Relaxed structures: Ta2AsP

Films of Ta2AsP with (11-20) faces were cut to different thicknesses. Each has the bulk's composition, and bare surfaces. The in-plane lattice was held at the bulk's, and all atoms relaxed.

The (11-20) surface of Ta2AsP (P-6m2), 5.0 Å film, relaxed in PBEsol:
12
Lattice="6.7797 0 0 0 5.7575 0 0 0 16.3242" pbc="T T F"
As 3.39 2.8 6.133
P 0 2.839 6.272
Ta 1.647 4.609 6.859
Ta 5.133 4.609 6.859
P 0 0.185 8.162
As 3.39 0.265 8.162
Ta 1.563 2.19 8.162
Ta 5.217 2.19 8.162
Ta 1.647 4.609 9.465
Ta 5.133 4.609 9.465
P 0 2.839 10.052
As 3.39 2.8 10.191

The (11-20) surface of Ta2AsP (P-6m2), 6.6 Å film, relaxed in PBEsol:
16
Lattice="6.7797 0 0 0 5.7575 0 0 0 17.9863" pbc="T T F"
As 3.39 2.815 6.185
P 0 2.902 6.314
Ta 1.661 4.589 6.929
Ta 5.119 4.589 6.929
Ta 1.601 2.026 8.102
Ta 5.179 2.026 8.102
P 0 0.104 8.167
As 3.39 0.142 8.22
P 0 2.983 9.819
As 3.39 3.02 9.767
Ta 1.601 4.905 9.884
Ta 5.179 4.905 9.884
Ta 1.661 1.71 11.058
Ta 5.119 1.71 11.058
P 0 0.023 11.672
As 3.39 5.694 11.802

The (11-20) surface of Ta2AsP (P-6m2), 8.3 Å film, relaxed in PBEsol:
20
Lattice="6.7797 0 0 0 5.7575 0 0 0 19.6484" pbc="T T F"
As 3.39 2.786 6.19
P 0 2.819 6.352
Ta 1.637 4.558 6.881
Ta 5.143 4.558 6.881
P 0 0.128 8.137
Ta 1.624 2.043 8.143
Ta 5.155 2.043 8.143
As 3.39 0.121 8.162
P 0 2.924 9.824
As 3.39 2.961 9.824
Ta 1.602 4.871 9.824
Ta 5.177 4.871 9.824
P 0 0.128 11.511
As 3.39 0.121 11.487
Ta 1.624 2.043 11.506
Ta 5.155 2.043 11.506
Ta 1.637 4.558 12.768
Ta 5.143 4.558 12.768
P 0 2.819 13.297
As 3.39 2.786 13.459

The (11-20) surface of Ta2AsP (P-6m2), 10.0 Å film, relaxed in PBEsol:
24
Lattice="6.7797 0 0 0 5.7575 0 0 0 21.3105" pbc="T T F"
As 3.39 2.801 6.249
P 0 2.795 6.375
Ta 1.607 4.572 6.831
Ta 5.172 4.572 6.831
As 3.39 0.095 8.136
P 0 0.101 8.162
Ta 1.622 2.022 8.152
Ta 5.158 2.022 8.152
P 0 2.933 9.846
As 3.39 2.934 9.837
Ta 1.621 4.849 9.821
Ta 5.159 4.849 9.821
P 0 0.054 11.465
As 3.39 0.055 11.474
Ta 1.621 1.97 11.489
Ta 5.159 1.97 11.489
P 0 2.98 13.149
As 3.39 2.974 13.175
Ta 1.622 4.901 13.159
Ta 5.158 4.901 13.159
Ta 1.607 1.693 14.479
Ta 5.172 1.693 14.479
P 0 5.674 14.936
As 3.39 5.679 15.061
